Relaxed structures: Mo2Re

Films of Mo2Re with (100) faces were cut to different thicknesses. Each has the bulk's composition, and bare surfaces. The in-plane lattice was held at the bulk's, and all atoms relaxed.

Mo2Re (Fmmm), relaxed in vdW-DF-cx (SIESTA):
{"group": "Fmmm", "cell": {"a": 3.115, "b": 4.427, "c": 13.272}, "sites": [["Mo", "8i", 0, 0, 0.334], ["Re", "4a", 0, 0, 0]]}

The (100) surface of Mo2Re (Fmmm), 4.7 Å film, relaxed in PBEsol (Quantum ESPRESSO):
9
Lattice="4.4105 0 0 -2.2052 6.6159 0 0 0 16.1032" pbc="T T F"
Mo 0 2.013 6.586
Mo 2.205 4.603 6.586
Re 2.205 0 6.748
Re 0 0 8.052
Mo 2.205 2.32 8.052
Mo 0 4.295 8.052
Re 2.205 0 9.355
Mo 0 2.013 9.517
Mo 2.205 4.603 9.517

The (100) surface of Mo2Re (Fmmm), 4.7 Å film, relaxed in vdW-DF-cx (SIESTA):
9
Lattice="4.4271 0 0 -2.2135 6.636 0 0 0 16.1032" pbc="T T F"
Mo 0 2.025 6.573
Mo 2.214 4.611 6.573
Re 2.214 0 6.734
Re 0 0 8.052
Mo 2.214 2.324 8.052
Mo 0 4.312 8.052
Re 2.214 0 9.369
Mo 0 2.025 9.53
Mo 2.214 4.611 9.53

The (100) surface of Mo2Re (Fmmm), 6.2 Å film, relaxed in PBEsol (Quantum ESPRESSO):
12
Lattice="4.4105 0 0 -2.2052 6.6159 0 0 0 17.6548" pbc="T T F"
Mo 0 2.126 6.625
Mo 2.205 4.49 6.625
Re 2.205 0 6.721
Re 0 0 7.967
Mo 2.205 2.223 7.977
Mo 0 4.393 7.977
Re 2.205 0 9.688
Mo 0 2.223 9.677
Mo 2.205 4.393 9.677
Re 0 0 10.934
Mo 2.205 2.126 11.03
Mo 0 4.49 11.03

The (100) surface of Mo2Re (Fmmm), 6.2 Å film, relaxed in vdW-DF-cx (SIESTA):
12
Lattice="4.4271 0 0 -2.2135 6.636 0 0 0 17.6548" pbc="T T F"
Mo 0 2.138 6.613
Mo 2.214 4.498 6.613
Re 2.214 0 6.71
Re 0 0 7.96
Mo 2.214 2.229 7.978
Mo 0 4.407 7.978
Re 2.214 0 9.695
Mo 0 2.229 9.676
Mo 2.214 4.407 9.676
Re 0 0 10.945
Mo 2.214 2.138 11.042
Mo 0 4.498 11.042

The (100) surface of Mo2Re (Fmmm), 7.8 Å film, relaxed in PBEsol (Quantum ESPRESSO):
15
Lattice="4.4105 0 0 -2.2052 6.6159 0 0 0 19.2064" pbc="T T F"
Mo 0 2.005 6.583
Mo 2.205 4.611 6.583
Re 2.205 0 6.708
Re 0 0 8.038
Mo 2.205 2.237 7.999
Mo 0 4.378 7.999
Re 2.205 0 9.603
Mo 0 2.209 9.603
Mo 2.205 4.407 9.603
Re 0 0 11.168
Mo 2.205 2.237 11.207
Mo 0 4.378 11.207
Re 2.205 0 12.499
Mo 0 2.005 12.623
Mo 2.205 4.611 12.623

The (100) surface of Mo2Re (Fmmm), 7.8 Å film, relaxed in vdW-DF-cx (SIESTA):
15
Lattice="4.4271 0 0 -2.2135 6.636 0 0 0 19.2064" pbc="T T F"
Mo 0 2.026 6.57
Mo 2.214 4.61 6.57
Re 2.214 0 6.693
Re 0 0 8.024
Mo 2.214 2.243 7.996
Mo 0 4.393 7.996
Re 2.214 0 9.603
Mo 0 2.211 9.603
Mo 2.214 4.425 9.603
Re 0 0 11.182
Mo 2.214 2.243 11.211
Mo 0 4.393 11.211
Re 2.214 0 12.514
Mo 0 2.026 12.636
Mo 2.214 4.61 12.636
